Relaxed structures: Nb2Ni9Cu

In Nb2Ni9Cu, one Nb atom in 8 was replaced by V or W. All runs used one cell of 48 atoms, in which the atoms and the lattice relaxed.

V substituting for Nb in Nb2Ni9Cu (P4/mmm), 1 in 8, relaxed in r2SCAN:
{"group": "I4mm", "cell": {"a": 7.194, "c": 21.316}, "sites": [["Cu", "2a", 0, 0, 0.5], ["Cu", "2a", 0, 0, 0.9994], ["Cu", "4b", 0, 0.5, 0.0014], ["Nb", "2a", 0, 0, 0.3394], ["Nb", "2a", 0, 0, 0.6613], ["Nb", "2a", 0, 0, 0.8388], ["Nb", "4b", 0, 0.5, 0.1613], ["Nb", "4b", 0, 0.5, 0.3376], ["Ni", "8c", 0.2458, 0.2458, 0.166], ["Ni", "8c", 0.249, 0.249, 0.0005], ["Ni", "8c", 0.2497, 0.2497, 0.3332], ["Ni", "8d", 0, 0.2444, 0.0824], ["Ni", "8d", 0, 0.2457, 0.2487], ["Ni", "8d", 0, 0.2501, 0.581], ["Ni", "8d", 0, 0.2502, 0.7494], ["Ni", "8d", 0, 0.2511, 0.9192], ["Ni", "8d", 0, 0.2511, 0.4196], ["V", "2a", 0, 0, 0.1599]]}

V substituting for Nb in Nb2Ni9Cu (P4/mmm), 1 in 8, relaxed in PBEsol:
{"group": "I4mm", "cell": {"a": 7.166, "c": 21.274}, "sites": [["Cu", "2a", 0, 0, 0.5], ["Cu", "2a", 0, 0, 0.9994], ["Cu", "4b", 0, 0.5, 0.0014], ["Nb", "2a", 0, 0, 0.339], ["Nb", "2a", 0, 0, 0.6616], ["Nb", "2a", 0, 0, 0.8385], ["Nb", "4b", 0, 0.5, 0.1616], ["Nb", "4b", 0, 0.5, 0.3374], ["Ni", "8c", 0.2459, 0.2459, 0.1661], ["Ni", "8c", 0.2491, 0.2491, 0.0004], ["Ni", "8c", 0.2497, 0.2497, 0.3332], ["Ni", "8d", 0, 0.2446, 0.0826], ["Ni", "8d", 0, 0.246, 0.2488], ["Ni", "8d", 0, 0.2501, 0.5812], ["Ni", "8d", 0, 0.2502, 0.7495], ["Ni", "8d", 0, 0.251, 0.9189], ["Ni", "8d", 0, 0.251, 0.4193], ["V", "2a", 0, 0, 0.1602]]}

W substituting for Nb in Nb2Ni9Cu (P4/mmm), 1 in 8, relaxed in r2SCAN:
{"group": "I4mm", "cell": {"a": 7.213, "c": 21.319}, "sites": [["Cu", "2a", 0, 0, 0.5], ["Cu", "2a", 0, 0, 0.9993], ["Cu", "4b", 0, 0.5, 0.0008], ["Nb", "2a", 0, 0, 0.3398], ["Nb", "2a", 0, 0, 0.6612], ["Nb", "2a", 0, 0, 0.839], ["Nb", "4b", 0, 0.5, 0.1611], ["Nb", "4b", 0, 0.5, 0.3388], ["Ni", "8c", 0.2474, 0.2474, 0.1661], ["Ni", "8c", 0.2496, 0.2496, 0.0002], ["Ni", "8c", 0.2497, 0.2497, 0.3333], ["Ni", "8d", 0, 0.2467, 0.0814], ["Ni", "8d", 0, 0.2473, 0.2492], ["Ni", "8d", 0, 0.25, 0.5809], ["Ni", "8d", 0, 0.2505, 0.7496], ["Ni", "8d", 0, 0.2505, 0.9192], ["Ni", "8d", 0, 0.2508, 0.4196], ["W", "2a", 0, 0, 0.1613]]}

W substituting for Nb in Nb2Ni9Cu (P4/mmm), 1 in 8, relaxed in PBEsol:
{"group": "I4mm", "cell": {"a": 7.186, "c": 21.27}, "sites": [["Cu", "2a", 0, 0, 0.5], ["Cu", "2a", 0, 0, 0.9993], ["Cu", "4b", 0, 0.5, 0.0007], ["Nb", "2a", 0, 0, 0.3395], ["Nb", "2a", 0, 0, 0.6615], ["Nb", "2a", 0, 0, 0.8387], ["Nb", "4b", 0, 0.5, 0.1613], ["Nb", "4b", 0, 0.5, 0.3386], ["Ni", "8c", 0.2477, 0.2477, 0.1662], ["Ni", "8c", 0.2497, 0.2497, 0.0002], ["Ni", "8c", 0.2498, 0.2498, 0.3333], ["Ni", "8d", 0, 0.247, 0.0816], ["Ni", "8d", 0, 0.2475, 0.2492], ["Ni", "8d", 0, 0.25, 0.5811], ["Ni", "8d", 0, 0.2505, 0.919], ["Ni", "8d", 0, 0.2505, 0.7496], ["Ni", "8d", 0, 0.2507, 0.4194], ["W", "2a", 0, 0, 0.1616]]}
